Relaxed structures: La2Zr3Zn2

In La2Zr3Zn2, every La atom was replaced by Sc or Y. Each began in the structure of La2Zr3Zn2, and the atoms and the lattice relaxed within its symmetry.

La2Zr3Zn2 (R3m), relaxed in HSE06:
{"group": "R3m", "cell": {"a": 5.149, "c": 22.927}, "sites": [["La", "3a", 0, 0, 0.0006], ["La", "3a", 0, 0, 0.5618], ["Zn", "3a", 0, 0, 0.2855], ["Zn", "3a", 0, 0, 0.6996], ["Zr", "3a", 0, 0, 0.1486], ["Zr", "3a", 0, 0, 0.4192], ["Zr", "3a", 0, 0, 0.8181]]}

La2Zr3Zn2 (R3m), relaxed in HISS:
{"group": "R3m", "cell": {"a": 5.162, "c": 22.963}, "sites": [["La", "3a", 0, 0, 0.4381], ["La", "3a", 0, 0, 0.9999], ["Zn", "3a", 0, 0, 0.2998], ["Zn", "3a", 0, 0, 0.7149], ["Zr", "3a", 0, 0, 0.1818], ["Zr", "3a", 0, 0, 0.5808], ["Zr", "3a", 0, 0, 0.8513]]}

Sc2Zr3Zn2 (R3m), relaxed in HISS:
{"group": "R3m", "cell": {"a": 4.839, "c": 21.632}, "sites": [["Sc", "3a", 0, 0, 0.0094], ["Sc", "3a", 0, 0, 0.4359], ["Zn", "3a", 0, 0, 0.3046], ["Zn", "3a", 0, 0, 0.7145], ["Zr", "3a", 0, 0, 0.1734], ["Zr", "3a", 0, 0, 0.5824], ["Zr", "3a", 0, 0, 0.8463]]}

Y2Zr3Zn2 (R3m), relaxed in PBEsol:
{"group": "R3m", "cell": {"a": 4.924, "c": 22.022}, "sites": [["Y", "3a", 0, 0, 0.0034], ["Y", "3a", 0, 0, 0.4359], ["Zn", "3a", 0, 0, 0.3027], ["Zn", "3a", 0, 0, 0.7148], ["Zr", "3a", 0, 0, 0.178], ["Zr", "3a", 0, 0, 0.5829], ["Zr", "3a", 0, 0, 0.8489]]}

Y2Zr3Zn2 (R3m), relaxed in HSE06:
{"group": "R3m", "cell": {"a": 4.989, "c": 22.448}, "sites": [["Y", "3a", 0, 0, 0.0033], ["Y", "3a", 0, 0, 0.437], ["Zn", "3a", 0, 0, 0.3037], ["Zn", "3a", 0, 0, 0.7133], ["Zr", "3a", 0, 0, 0.1792], ["Zr", "3a", 0, 0, 0.5817], ["Zr", "3a", 0, 0, 0.8483]]}

Y2Zr3Zn2 (R3m), relaxed in HISS:
{"group": "R3m", "cell": {"a": 5.0, "c": 22.401}, "sites": [["Y", "3a", 0, 0, 0.0039], ["Y", "3a", 0, 0, 0.4368], ["Zn", "3a", 0, 0, 0.303], ["Zn", "3a", 0, 0, 0.7139], ["Zr", "3a", 0, 0, 0.1788], ["Zr", "3a", 0, 0, 0.5818], ["Zr", "3a", 0, 0, 0.8483]]}

Y2Zr3Zn2 (R3m), held on the lattice of La2Zr3Zn2, relaxed in r2SCAN:
{"group": "R3m", "cell": {"a": 5.148, "c": 22.681}, "sites": [["Y", "3a", 0, 0, 0.003], ["Y", "3a", 0, 0, 0.437], ["Zn", "3a", 0, 0, 0.3025], ["Zn", "3a", 0, 0, 0.7146], ["Zr", "3a", 0, 0, 0.1791], ["Zr", "3a", 0, 0, 0.5816], ["Zr", "3a", 0, 0, 0.8487]]}

Y2Zr3Zn2 (R3m), held on the lattice of La2Zr3Zn2, relaxed in PBEsol:
{"group": "R3m", "cell": {"a": 5.08, "c": 22.201}, "sites": [["Y", "3a", 0, 0, 0.5632], ["Y", "3a", 0, 0, 0.997], ["Zn", "3a", 0, 0, 0.2848], ["Zn", "3a", 0, 0, 0.6978], ["Zr", "3a", 0, 0, 0.1505], ["Zr", "3a", 0, 0, 0.418], ["Zr", "3a", 0, 0, 0.8222]]}

Y2Zr3Zn2 (R3m), held on the lattice of La2Zr3Zn2, relaxed in HSE06:
{"group": "R3m", "cell": {"a": 5.149, "c": 22.929}, "sites": [["Y", "3a", 0, 0, 0.0024], ["Y", "3a", 0, 0, 0.4383], ["Zn", "3a", 0, 0, 0.3034], ["Zn", "3a", 0, 0, 0.7136], ["Zr", "3a", 0, 0, 0.1798], ["Zr", "3a", 0, 0, 0.5804], ["Zr", "3a", 0, 0, 0.8487]]}

Y2Zr3Zn2 (R3m), held on the lattice of La2Zr3Zn2, relaxed in HISS:
{"group": "R3m", "cell": {"a": 5.162, "c": 22.963}, "sites": [["Y", "3a", 0, 0, 0.5618], ["Y", "3a", 0, 0, 0.9969], ["Zn", "3a", 0, 0, 0.2856], ["Zn", "3a", 0, 0, 0.6975], ["Zr", "3a", 0, 0, 0.1513], ["Zr", "3a", 0, 0, 0.4197], ["Zr", "3a", 0, 0, 0.8206]]}
